Relaxed structures: ZrCl4

In ZrCl4, a fraction x of the Cl atoms was replaced by Br. Every composition used one cell of 10 atoms with 8 of these sites, and the atoms and the lattice relaxed.

ZrCl4 (P2/c), relaxed in LDA (SIESTA):
{"group": "P2/c", "cell": {"a": 6.12, "b": 7.134, "c": 6.061, "beta": 109.01}, "sites": [["Cl", "4g", 0.2367, 0.1115, 0.9952], ["Cl", "4g", 0.2627, 0.3742, 0.4928], ["Zr", "2e", 0, 0.1695, 0.25]]}

Zr2Br3Cl5 (P1), relaxed in PBE+D3(BJ) (VASP):
10
Lattice="-0.0377 -2.0561 6.156 7.6198 -0.0203 -0.0535 -0.017 6.309 -0.0026" pbc="T T T"
Zr 6.38 4.755 -0.023
Cl 0.822 5.83 1.36
Cl 2.773 2.479 1.491
Br 6.771 2.626 1.499
Cl 4.883 5.685 1.5
Br 2.734 -1.455 4.454
Br 4.754 1.697 4.516
Cl 6.768 -1.567 4.746
Cl 0.737 1.59 4.814
Zr 1.203 -0.478 6.143

Zr2Br3Cl5 (P1), relaxed in LDA (SIESTA):
10
Lattice="-0.0383 -2.0177 5.9619 7.3496 -0.0186 -0.0537 -0.0155 6.164 -0.0116" pbc="T T T"
Zr 6.135 4.647 -0.026
Cl 0.815 5.68 1.346
Cl 2.741 2.459 1.461
Br 6.514 2.549 1.483
Cl 4.65 5.593 1.477
Br 4.531 1.611 4.34
Br 2.666 4.69 4.265
Cl 6.502 -1.518 4.561
Cl 0.73 1.569 4.621
Zr 1.179 -0.476 5.943

Zr2Br5Cl3 (P1), relaxed in LDA (SIESTA):
10
Lattice="0.0237 -1.939 6.0066 7.5059 0.0351 0.0408 0.0293 6.2217 0.0887" pbc="T T T"
Zr 6.311 4.715 0.128
Cl 0.835 5.707 1.409
Br 2.824 2.497 1.647
Br 6.671 2.592 1.613
Cl 4.841 5.67 1.645
Br 2.811 -1.324 4.367
Br 6.666 -1.337 4.545
Br 4.743 1.765 4.556
Cl 0.831 1.691 4.742
Zr 1.261 -0.386 6.029

Zr2Br7Cl (P1), relaxed in LDA (SIESTA):
10
Lattice="-0.0042 -2.0334 6.105 7.5661 0.032 0.0053 0.0265 6.3195 0.0244" pbc="T T T"
Br 6.704 2.634 1.508
Br 0.915 5.772 1.472
Br 2.815 2.604 1.608
Br 4.787 5.774 1.598
Br 2.826 -1.397 4.488
Br 4.77 1.73 4.517
Br 6.728 -1.472 4.607
Cl 0.791 1.618 4.767
Zr 1.241 -0.429 6.102
Zr 6.361 2.722 6.112

ZrBr4 (P2/c), relaxed in PBE+D3(BJ) (VASP):
{"group": "P2/c", "cell": {"a": 6.682, "b": 7.806, "c": 6.534, "beta": 108.5}, "sites": [["Br", "4g", 0.2343, 0.1117, 0.9944], ["Br", "4g", 0.2569, 0.3666, 0.485], ["Zr", "2e", 0, 0.1624, 0.25]]}

ZrBr4 (P2/c), relaxed in LDA (SIESTA):
{"group": "P2/c", "cell": {"a": 6.487, "b": 7.556, "c": 6.387, "beta": 108.76}, "sites": [["Br", "4g", 0.2401, 0.1147, 0.9938], ["Br", "4g", 0.2608, 0.3729, 0.4925], ["Zr", "2e", 0, 0.1641, 0.25]]}
